Lu2Fe2CoSi5 (Ibam)

The starting structure is that of Lu2Co3Si5 (Ibam), with the Co on one of its sites replaced by Fe.

Method
VASP relaxed the atoms and the lattice in PBE, with PBE PAW potentials (Si, Fe_pv, Co, Lu_3), a 520 eV cutoff, Gaussian smearing of 0.1 eV and 6×6×6 k-points along the computed cell's own vectors. The spins are collinear and spin–orbit coupling is left out, so no moment has an orbital part. An atom's moment is the part within a sphere round it, so the atoms' moments needn't add up to the cell's.

Computing times, on virtual CPUs of a shared Intel Xeon server
Method | k-points | Work | Runs | Total CPU time
PBE (VASP) | 6×6×6 | 1 cell of 20 atoms, relaxed | 4 | 8.2 h
A total includes any relaxation, mostly from another method's geometry, and further runs for band edges, spin states, other properties or references, whose cells and meshes can differ.

The PBE formation energy is against the pure elements, each relaxed by the same method, and has no fitted corrections. In a test on known compounds, such values lay typically 0.05 eV per atom from measured enthalpies, and over 0.18 in one case of ten. It doesn't show whether the crystal is stable against other compounds.

Results
Property | Method and value
Net spin moment of the 20-atom cell | PBE gives 0.00 μB
Formation energy | PBE gives −0.698 eV/atom
Volume | PBE gives 14.37 Å³ per atom

In PBE the state given has no atom with a moment of 0.1 μB or more, and no gap or one of under 0.1 eV. Its spins started with sizes of 3 μB on Fe and 2.5 μB on Co. The crystal was first relaxed from a start with parallel spins, and two other patterns of signs were then tried at that geometry. Both ended with much the same moments as the first. An order that wasn't tried may lie lower. The relaxation kept the symmetry of the atoms and their starting spins. Any distortions of under 0.02 Å were then averaged out.

Structure
The crystal is orthorhombic, Ibam (No. 72), with a = 9.319 Å, b = 11.699 Å, c = 5.271 Å. These and the sites are of the conventional cell, and the computed one has 20 atoms.

Element | Site | Position | Spin moment in PBE (μB)
Si | 4b | 0, 1/2, 1/4 | 0.00
Si | 8g | 0, 0.2095, 1/4 | 0.00
Si | 8j | 0.1743, 0.0938, 0 | 0.00
Fe | 8j | 0.4104, 0.1451, 0 | 0.00
Co | 4a | 0, 0, 1/4 | 0.00
Lu | 8j | 0.2278, 0.3583, 0 | 0.00